Relaxed structures: TaPd3

Biaxial strain was applied to TaPd3 in the (001) plane. Positive strain is tensile. The atoms and the rest of the lattice relaxed, so that the only stress is the imposed one.

TaPd3 (I4/mmm), relaxed in revTPSS (VASP):
{"group": "I4/mmm", "cell": {"a": 3.88, "c": 7.963}, "sites": [["Pd", "2b", 0, 0, 0.5], ["Pd", "4d", 0, 0.5, 0.25], ["Ta", "2a", 0, 0, 0]]}

TaPd3 (I4/mmm), -1.5% biaxial strain in the (001) plane, relaxed in r2SCAN (our DFT code):
{"group": "I4/mmm", "cell": {"a": 3.837, "c": 8.129}, "sites": [["Pd", "2b", 0, 0, 0.5], ["Pd", "4d", 0, 0.5, 0.25], ["Ta", "2a", 0, 0, 0]]}

TaPd3 (I4/mmm), -1.5% biaxial strain in the (001) plane, relaxed in PBEsol (our DFT code):
{"group": "I4/mmm", "cell": {"a": 3.817, "c": 8.076}, "sites": [["Pd", "2b", 0, 0, 0.5], ["Pd", "4d", 0, 0.5, 0.25], ["Ta", "2a", 0, 0, 0]]}

TaPd3 (I4/mmm), -1.5% biaxial strain in the (001) plane, relaxed in WC (GPAW):
{"group": "I4/mmm", "cell": {"a": 3.828, "c": 8.098}, "sites": [["Pd", "2b", 0, 0, 0.5], ["Pd", "4d", 0, 0.5, 0.25], ["Ta", "2a", 0, 0, 0]]}

TaPd3 (I4/mmm), -1.5% biaxial strain in the (001) plane, relaxed in revTPSS (VASP):
{"group": "I4/mmm", "cell": {"a": 3.822, "c": 8.086}, "sites": [["Pd", "2b", 0, 0, 0.5], ["Pd", "4d", 0, 0.5, 0.25], ["Ta", "2a", 0, 0, 0]]}

TaPd3 (I4/mmm), -1.5% biaxial strain in the (001) plane, relaxed in TM (VASP):
{"group": "I4/mmm", "cell": {"a": 3.829, "c": 8.101}, "sites": [["Pd", "2b", 0, 0, 0.5], ["Pd", "4d", 0, 0.5, 0.25], ["Ta", "2a", 0, 0, 0]]}

TaPd3 (I4/mmm), -1.5% biaxial strain in the (001) plane, relaxed in HSE06 (our DFT code):
{"group": "I4/mmm", "cell": {"a": 3.827, "c": 8.122}, "sites": [["Pd", "2b", 0, 0, 0.5], ["Pd", "4d", 0, 0.5, 0.25], ["Ta", "2a", 0, 0, 0]]}

TaPd3 (I4/mmm), +1.5% biaxial strain in the (001) plane, relaxed in r2SCAN (our DFT code):
{"group": "I4/mmm", "cell": {"a": 3.954, "c": 7.877}, "sites": [["Pd", "2b", 0, 0, 0.5], ["Pd", "4d", 0, 0.5, 0.25], ["Ta", "2a", 0, 0, 0]]}

TaPd3 (I4/mmm), +1.5% biaxial strain in the (001) plane, relaxed in PBEsol (our DFT code):
{"group": "I4/mmm", "cell": {"a": 3.933, "c": 7.829}, "sites": [["Pd", "2b", 0, 0, 0.5], ["Pd", "4d", 0, 0.5, 0.25], ["Ta", "2a", 0, 0, 0]]}

TaPd3 (I4/mmm), +1.5% biaxial strain in the (001) plane, relaxed in WC (GPAW):
{"group": "I4/mmm", "cell": {"a": 3.945, "c": 7.848}, "sites": [["Pd", "2b", 0, 0, 0.5], ["Pd", "4d", 0, 0.5, 0.25], ["Ta", "2a", 0, 0, 0]]}

TaPd3 (I4/mmm), +1.5% biaxial strain in the (001) plane, relaxed in revTPSS (VASP):
{"group": "I4/mmm", "cell": {"a": 3.938, "c": 7.837}, "sites": [["Pd", "2b", 0, 0, 0.5], ["Pd", "4d", 0, 0.5, 0.25], ["Ta", "2a", 0, 0, 0]]}

TaPd3 (I4/mmm), +1.5% biaxial strain in the (001) plane, relaxed in TM (VASP):
{"group": "I4/mmm", "cell": {"a": 3.946, "c": 7.851}, "sites": [["Pd", "2b", 0, 0, 0.5], ["Pd", "4d", 0, 0.5, 0.25], ["Ta", "2a", 0, 0, 0]]}

TaPd3 (I4/mmm), +1.5% biaxial strain in the (001) plane, relaxed in HSE06 (our DFT code):
{"group": "I4/mmm", "cell": {"a": 3.944, "c": 7.88}, "sites": [["Pd", "2b", 0, 0, 0.5], ["Pd", "4d", 0, 0.5, 0.25], ["Ta", "2a", 0, 0, 0]]}

TaPd3 (I4/mmm), +3% biaxial strain in the (001) plane, relaxed in r2SCAN (our DFT code):
{"group": "I4/mmm", "cell": {"a": 4.012, "c": 7.744}, "sites": [["Pd", "2b", 0, 0, 0.5], ["Pd", "4d", 0, 0.5, 0.25], ["Ta", "2a", 0, 0, 0]]}

TaPd3 (I4/mmm), +3% biaxial strain in the (001) plane, relaxed in PBEsol (our DFT code):
{"group": "I4/mmm", "cell": {"a": 3.992, "c": 7.697}, "sites": [["Pd", "2b", 0, 0, 0.5], ["Pd", "4d", 0, 0.5, 0.25], ["Ta", "2a", 0, 0, 0]]}

TaPd3 (I4/mmm), +3% biaxial strain in the (001) plane, relaxed in WC (GPAW):
{"group": "I4/mmm", "cell": {"a": 4.003, "c": 7.715}, "sites": [["Pd", "2b", 0, 0, 0.5], ["Pd", "4d", 0, 0.5, 0.25], ["Ta", "2a", 0, 0, 0]]}

TaPd3 (I4/mmm), +3% biaxial strain in the (001) plane, relaxed in revTPSS (VASP):
{"group": "I4/mmm", "cell": {"a": 3.997, "c": 7.704}, "sites": [["Pd", "2b", 0, 0, 0.5], ["Pd", "4d", 0, 0.5, 0.25], ["Ta", "2a", 0, 0, 0]]}

TaPd3 (I4/mmm), +3% biaxial strain in the (001) plane, relaxed in TM (VASP):
{"group": "I4/mmm", "cell": {"a": 4.004, "c": 7.717}, "sites": [["Pd", "2b", 0, 0, 0.5], ["Pd", "4d", 0, 0.5, 0.25], ["Ta", "2a", 0, 0, 0]]}

TaPd3 (I4/mmm), +3% biaxial strain in the (001) plane, relaxed in HSE06 (our DFT code):
{"group": "I4/mmm", "cell": {"a": 4.002, "c": 7.753}, "sites": [["Pd", "2b", 0, 0, 0.5], ["Pd", "4d", 0, 0.5, 0.25], ["Ta", "2a", 0, 0, 0]]}

TaPd3 (I4/mmm), +3% biaxial strain in the (001) plane, other dimensions held, relaxed in r2SCAN (our DFT code):
{"group": "I4/mmm", "cell": {"a": 4.012, "c": 8.004}, "sites": [["Pd", "2b", 0, 0, 0.5], ["Pd", "4d", 0, 0.5, 0.25], ["Ta", "2a", 0, 0, 0]]}

TaPd3 (I4/mmm), +3% biaxial strain in the (001) plane, other dimensions held, relaxed in PBEsol (our DFT code):
{"group": "I4/mmm", "cell": {"a": 3.992, "c": 7.954}, "sites": [["Pd", "2b", 0, 0, 0.5], ["Pd", "4d", 0, 0.5, 0.25], ["Ta", "2a", 0, 0, 0]]}

TaPd3 (I4/mmm), +3% biaxial strain in the (001) plane, other dimensions held, relaxed in WC (GPAW):
{"group": "I4/mmm", "cell": {"a": 4.003, "c": 7.974}, "sites": [["Pd", "2b", 0, 0, 0.5], ["Pd", "4d", 0, 0.5, 0.25], ["Ta", "2a", 0, 0, 0]]}

TaPd3 (I4/mmm), +3% biaxial strain in the (001) plane, other dimensions held, relaxed in revTPSS (VASP):
{"group": "I4/mmm", "cell": {"a": 3.997, "c": 7.963}, "sites": [["Pd", "2b", 0, 0, 0.5], ["Pd", "4d", 0, 0.5, 0.25], ["Ta", "2a", 0, 0, 0]]}

TaPd3 (I4/mmm), +3% biaxial strain in the (001) plane, other dimensions held, relaxed in TM (VASP):
{"group": "I4/mmm", "cell": {"a": 4.004, "c": 7.977}, "sites": [["Pd", "2b", 0, 0, 0.5], ["Pd", "4d", 0, 0.5, 0.25], ["Ta", "2a", 0, 0, 0]]}

TaPd3 (I4/mmm), +3% biaxial strain in the (001) plane, other dimensions held, relaxed in HSE06 (our DFT code):
{"group": "I4/mmm", "cell": {"a": 4.002, "c": 8.002}, "sites": [["Pd", "2b", 0, 0, 0.5], ["Pd", "4d", 0, 0.5, 0.25], ["Ta", "2a", 0, 0, 0]]}
